Relaxed structures: Ba2ZrTiO6

In Ba2ZrTiO6, every O atom was replaced by S or Se. Each began in the structure of Ba2ZrTiO6, and the atoms and the lattice relaxed within its symmetry.

Ba2ZrTiO6 (Fm-3m), relaxed in BLYP (VASP):
{"group": "Fm-3m", "cell": {"a": 8.333}, "sites": [["Ba", "8c", 0.25, 0.25, 0.25], ["O", "24e", 0, 0, 0.2432], ["Ti", "4a", 0, 0, 0], ["Zr", "4b", 0, 0, 0.5]]}

Ba2ZrTiS6 (Fm-3m), unstable to distortion according to a learned potential, relaxed in PBEsol (our DFT code):
{"group": "Fm-3m", "cell": {"a": 9.729}, "sites": [["Ba", "8c", 0.25, 0.25, 0.25], ["S", "24e", 0, 0, 0.2443], ["Ti", "4a", 0, 0, 0], ["Zr", "4b", 0, 0, 0.5]]}

Ba2ZrTiS6 (Fm-3m), unstable to distortion according to a learned potential, relaxed in BLYP (VASP):
{"group": "Fm-3m", "cell": {"a": 10.031}, "sites": [["Ba", "8c", 0.25, 0.25, 0.25], ["S", "24e", 0, 0, 0.2447], ["Ti", "4a", 0, 0, 0], ["Zr", "4b", 0, 0, 0.5]]}

Ba2ZrTiS6 (Fm-3m), unstable to distortion according to a learned potential, relaxed in r2SCAN+rVV10 (VASP):
{"group": "Fm-3m", "cell": {"a": 9.811}, "sites": [["Ba", "8c", 0.25, 0.25, 0.25], ["S", "24e", 0, 0, 0.2444], ["Ti", "4a", 0, 0, 0], ["Zr", "4b", 0, 0, 0.5]]}

Ba2ZrTiSe6 (Fm-3m), unstable to distortion according to a learned potential, relaxed in PBEsol (our DFT code):
{"group": "Fm-3m", "cell": {"a": 10.177}, "sites": [["Ba", "8c", 0.25, 0.25, 0.25], ["Se", "24e", 0, 0, 0.2446], ["Ti", "4a", 0, 0, 0], ["Zr", "4b", 0, 0, 0.5]]}

Ba2ZrTiSe6 (Fm-3m), unstable to distortion according to a learned potential, relaxed in BLYP (VASP):
{"group": "Fm-3m", "cell": {"a": 10.534}, "sites": [["Ba", "8c", 0.25, 0.25, 0.25], ["Se", "24e", 0, 0, 0.2452], ["Ti", "4a", 0, 0, 0], ["Zr", "4b", 0, 0, 0.5]]}

Ba2ZrTiSe6 (Fm-3m), unstable to distortion according to a learned potential, relaxed in r2SCAN+rVV10 (VASP):
{"group": "Fm-3m", "cell": {"a": 10.268}, "sites": [["Ba", "8c", 0.25, 0.25, 0.25], ["Se", "24e", 0, 0, 0.2448], ["Ti", "4a", 0, 0, 0], ["Zr", "4b", 0, 0, 0.5]]}
